Relaxed structures: CaMgP2Se6

One point defect at a time was put into a sheet of CaMgP2Se6: Se vacancy; Mg-on-Se antisite; Mg-on-P antisite. The perfect cell has 30 atoms. Its lattice was held, and the atoms relaxed.

A sheet of CaMgP2Se6, relaxed in PBEsol:
30
Lattice="0 11.3158 0 -9.7998 -5.6579 0 0 0 16.5741" pbc="T T F"
Se -7.73 -1.731 6.527
Se -4.436 -0.171 6.527
Se -7.434 1.902 6.527
Se -0.9 1.902 6.527
Se -4.464 3.927 6.527
Se -7.702 5.487 6.527
Se -1.169 5.487 6.527
Se -4.167 7.56 6.527
Se -1.197 9.585 6.527
P -6.533 0 7.171
P 0 0 7.171
P -3.267 5.658 7.171
Ca -6.533 -3.772 8.291
Mg -3.267 -1.886 8.291
Ca -3.267 1.886 8.291
Mg -6.533 3.772 8.291
Mg 0 3.772 8.291
Ca 0 7.544 8.291
P -6.533 0 9.412
P 0 0 9.412
P -3.267 5.658 9.412
Se -8.899 -3.756 10.056
Se -5.336 -1.731 10.056
Se -8.63 -0.171 10.056
Se -2.097 -0.171 10.056
Se -5.633 1.902 10.056
Se -8.603 3.927 10.056
Se -2.07 3.927 10.056
Se -5.364 5.487 10.056
Se -2.366 7.56 10.056

A neutral Se vacancy in a sheet of CaMgP2Se6, 30-atom cell, relaxed in PBEsol:
29
Lattice="0 11.3158 0 -9.7998 -5.6579 0 0 0 16.5741" pbc="T T F"
Se -4.47 -0.388 6.535
Se -7.344 1.945 6.484
Se -4.583 3.944 6.541
Se -7.882 -1.693 6.614
Se -1.126 5.127 6.636
Se -7.829 5.45 6.566
Se -3.944 7.555 6.567
Se -1.373 9.798 6.57
P -6.565 -0.005 7.149
P -0.14 0.273 7.165
P -3.237 5.563 7.183
Ca -3.135 1.81 7.976
Ca -0.062 7.59 7.978
Ca -6.484 7.516 8.094
Mg -6.59 3.786 8.414
Mg -3.238 9.424 8.523
Mg -9.703 -1.722 8.739
P -0.015 -0.002 9.345
P -6.49 0.05 9.381
P -3.259 5.59 9.417
Se -5.362 1.851 9.92
Se -8.718 -3.853 10.042
Se -8.79 3.814 10.003
Se -5.508 -1.802 10.055
Se -2.104 0.036 10.076
Se -8.572 0.22 10.096
Se -2.241 3.733 10.059
Se -5.361 5.62 10.055
Se -2.166 7.396 10.054

A neutral Mg-on-Se antisite in a sheet of CaMgP2Se6, 30-atom cell, relaxed in PBEsol:
30
Lattice="0 11.3158 0 -9.7998 -5.6579 0 0 0 16.5741" pbc="T T F"
Mg -0.663 2.359 6.056
Se -8.348 -2.166 6.372
Se -1.224 5.052 6.542
Se -4.052 7.541 6.48
Se -1.251 9.551 6.479
Se -4.137 -0.083 6.602
Se -7.189 1.979 6.605
Se -4.65 3.875 6.633
Se -7.76 5.386 6.581
P -0.097 0.018 7.099
P -3.339 5.571 7.149
P -6.328 -0.003 7.185
Ca -6.58 -3.671 8.043
Ca -9.722 1.8 7.97
Mg -3.222 9.429 8.359
Ca -3.545 1.899 8.547
Mg -6.615 3.82 8.536
Mg -9.627 -1.787 8.663
P -0.059 -0.032 9.342
P -6.387 0.127 9.406
P -3.256 5.673 9.384
Se -2.157 7.486 9.937
Se -5.389 -1.744 10.039
Se -8.529 0.09 10.026
Se -8.829 3.798 10.002
Se -5.354 5.724 10.046
Se -8.778 -3.905 10.073
Se -2.118 -0.11 10.096
Se -2.134 3.897 10.097
Se -5.657 1.979 10.388

A neutral Mg-on-P antisite in a sheet of CaMgP2Se6, 30-atom cell, spin-polarized, relaxed in PBEsol:
30
Lattice="0 11.3158 0 -9.7998 -5.6579 0 0 0 16.5741" pbc="T T F"
Se -1.159 2.243 6.46
Se -4.3 3.83 6.512
Se -7.278 5.54 6.46
Se -1.167 5.678 6.512
Se -4.334 7.467 6.512
Se -1.363 9.191 6.46
Se -7.658 -1.788 6.557
Se -4.423 -0.08 6.557
Mg 0 0 6.627
Se -7.519 1.868 6.557
P -6.533 0 7.203
P -3.267 5.658 7.203
Mg -6.506 3.775 8.218
Mg -0.016 3.794 8.218
Mg -3.277 9.405 8.218
Ca -3.181 1.851 8.451
Ca -6.606 7.488 8.451
Ca -0.012 7.635 8.451
P -6.533 0 9.441
P 0 0 9.436
P -3.267 5.658 9.455
Se -9.014 -3.702 10.11
Se -5.287 -1.708 10.061
Se -2.087 -0.297 10.11
Se -8.636 -0.225 10.061
Se -5.677 1.933 10.061
Se -8.499 4 10.11
Se -1.983 3.994 10.089
Se -5.35 5.378 10.089
Se -2.467 7.602 10.089
